Trigonal Au2SrSnO4 from first principles

This crystal was derived from Ag2PbSnO4 (P-3m1; itself made from ScAgO2 by substitution) by replacing Ag by Au, then replacing Pb by Sr.

PBE: plane-wave DFT (VASP), gave the structure
MACE-MPA-0: machine-learned potential, relaxed for itself

Computing times, on virtual CPUs of a shared server
Method | k-points | One run
PBE (VASP) | 11×11×3 | 3.2 min on 1 CPU
MACE-MPA-0 | n/a | under 1 s on 1 CPU
One run is the wall time to compute the 8-atom cell from scratch, at fixed geometry with those k-points, plus any analysis of its bands, orbitals and charges, which differs between methods.

A machine-learned potential finds that this structure, once disturbed, distorts and gains at least 9 meV per atom. The density of states is a broadened average over interpolated bands, and can be 20% or more from the value at the Fermi level itself. The orbitals' densities at the program's own Fermi level add up to more than the PBE density of states. Two such values in three are over 10% too low, and some by half.

Property | PBE | MACE-MPA-0
Formation energy (eV/atom) | −1.100 | −1.216
Volume per atom (Å³) | 18.04 | 17.75
Bulk modulus (GPa) | n/a | 57
Density of states at E_F (states/eV per atom) | 0.71 | n/a

It has no band gap in PBE, and the states at the Fermi level are mainly O p and Au d.

At 0 K, MACE-MPA-0 finds it unstable, with imaginary vibration in a supercell of 32 atoms (down to 184i cm⁻¹).

Trigonal, P-3m1 (No. 164), with a = 3.675 Å, c = 12.338 Å
O 2d (1/3, 2/3, 0.3976), 2d (1/3, 2/3, 0.0739)
Au 2d (1/3, 2/3, 0.2404)
Sn 1a (0, 0, 0)
Sr 1b (0, 0, 1/2)